InSb2Se4 (Cm)

This crystal was built from InSb2Te4 (R-3m) by replacing Te by Se, then rearranging the In and Sb atoms into a pattern of space group Cm.

Method
VASP relaxed the cell in rev-vdW-DF2, with PBE PAW potentials (Se, In_d, Sb), a 450 eV cutoff, Gaussian smearing of 0.1 eV. A copy was also relaxed with r2SCAN+D3(BJ) (VASP).

Computing times, on virtual CPUs of a shared Intel Xeon server
Method | k-points | One run
rev-vdW-DF2 (VASP) | 7×4×7 | 3.3 min on 8 CPUs
OFR2 (VASP) | 7×4×7 | 5.3 min on 6 CPUs
r2SCAN+D3(BJ) (VASP) | 7×4×7 | 3.3 min on 16 CPUs
One run is the wall time to compute the 14-atom cell from scratch, at fixed geometry with those k-points, plus any analysis of its bands, orbitals and charges, which differs between methods.

The density of states is a broadened average over interpolated bands, and can be 20% or more from the value at the Fermi level itself.

Structure
Monoclinic, Cm (No. 8), with a = 25.570 Å, b = 4.112 Å, c = 7.109 Å, β = 95.2°
In 2a (0.0005, 0, 0.001), 2a (0.6425, 0, 0.209)
Sb 2a (0.5020, 0, 0.501), 2a (0.1434, 0, 0.719), 2a (0.3584, 0, 0.789), 2a (0.8591, 0, 0.286)
Se 2a (0.1995, 0, 0.063), 2a (0.7000, 0, 0.568), 2a (0.2988, 0, 0.431), 2a (0.7988, 0, 0.935), 2a (0.4327, 0, 0.141), 2a (0.9331, 0, 0.646), 2a (0.0661, 0, 0.355), 2a (0.5653, 0, 0.855)

Stability
In rev-vdW-DF2 another ordering, of space group C2/m, lies 3 meV/atom lower.

Properties
Formation energy (eV/atom): rev-vdW-DF2 gives −0.303, r2SCAN+D3(BJ) gives −0.345
Volume per atom (Å³): rev-vdW-DF2 gives 26.58, r2SCAN+D3(BJ) gives 26.73
Density of states within 0.4 eV of E_F (states/eV per atom): rev-vdW-DF2 gives 0.34, r2SCAN+D3(BJ) gives 0.24

It has no band gap in rev-vdW-DF2, and the states at the Fermi level are mainly Se p and In s.